Relaxed structures: TaNb2WC4

In TaNb2WC4, every C atom was replaced by B, Si, P or Ge. Each began in the structure of TaNb2WC4, and the atoms and the lattice relaxed within its symmetry.

TaNb2WB4 (R3m), held on the lattice of TaNb2WC4, relaxed in PBE (VASP):
{"group": "R3m", "cell": {"a": 3.152, "c": 30.837}, "sites": [["B", "3a", 0, 0, 0.1233], ["B", "3a", 0, 0, 0.3766], ["B", "3a", 0, 0, 0.6255], ["B", "3a", 0, 0, 0.8746], ["Nb", "3a", 0, 0, 0.0012], ["Nb", "3a", 0, 0, 0.2499], ["Ta", "3a", 0, 0, 0.4989], ["W", "3a", 0, 0, 0.75]]}
